Computed properties of TlLaSTe (R3m)

TlLaSTe was derived from KLaSTe (R3m) by replacing K by Tl.

Method
We optimised the atoms and lattice with plane-wave r2SCAN in VASP, keeping the symmetry. We then ran the hybrid HSE06 (VASP) on the result.

Computing times, on virtual CPUs of a shared AMD EPYC server
Method | k-points | One run
r2SCAN (VASP) | 8×8×8 | 3.2 min on 1 CPU
HSE06 (VASP) | 4×4×4 | 5 min on 4 CPUs
One run is the wall time to compute the 4-atom cell from scratch, at fixed geometry with those k-points, plus any analysis of its bands, orbitals and charges, which differs between methods.

Spin-orbit coupling is left out of the properties listed below, though the crystal holds Te and Tl. The formation energy's elemental references include the S8 molecule. For the thermal conductivity, force constants were fitted to randomly displaced supercells, with k-meshes of their own, for the phonons' Boltzmann equation with three-phonon, four-phonon and isotope scattering. The crystal is perfect, ordered and at its 0 K volume, and conduction and scattering by electrons are left out. With r2SCAN or PBEsol, half of about 90 measured crystals came within a fifth and nine in ten within a factor of 2, not counting the softest and most anharmonic, for which no value is given. Heat that tunnels between modes is added, by Wigner's formula. Where no program gave Born charges under r2SCAN, PBEsol's were used, which in eleven tests changed a value by up to 4%. Where vibrations are sensitive to thermal motion, as here, PBEsol has typically come out a sixth too low. A random alloy can conduct several times less than an ordered one, and tens of times less if its masses differ widely. A learned potential lacks long-range dipole forces, and is typically 10 to 25% from DFT.

Structure
The crystal is trigonal (R3m). Its primitive cell in POSCAR format:
TlLaSTe
1.0
-4.4699 0 0
2.2349 -3.871 0
2.2349 1.2903 7.7972
S Tl Te La
1 1 1 1
Direct
0.4742 0.2371 0.7112
0.0113 0.0057 0.017
0.5264 0.7632 0.2896
0.0311 0.5156 0.5467

Stability
At 0 K, r2SCAN finds no imaginary vibration at the zone centre.

Properties
Band gap (eV): r2SCAN gives 1.84, HSE06 gives 2.11
Formation energy (eV/atom): r2SCAN gives −1.552
Volume per atom (Å³): r2SCAN gives 33.73
Mean lattice thermal conductivity at 300 K (W/(m K)): r2SCAN gives 1.00

In r2SCAN the gap is indirect; the valence edge is mainly Te p, S p and Tl s; the conduction edge is mainly La d and La f. The machine-learned potential PET-MAD-S 1.6 disagrees on the mean lattice thermal conductivity at 300 K, giving 0.67 W/(m K). Local-orbital WC in the program SIESTA disagrees on the band gap, giving 1.29 eV. The hybrid DD-PBE0 in the program VASP has no result, as it needs a permittivity, and no sound one was reached.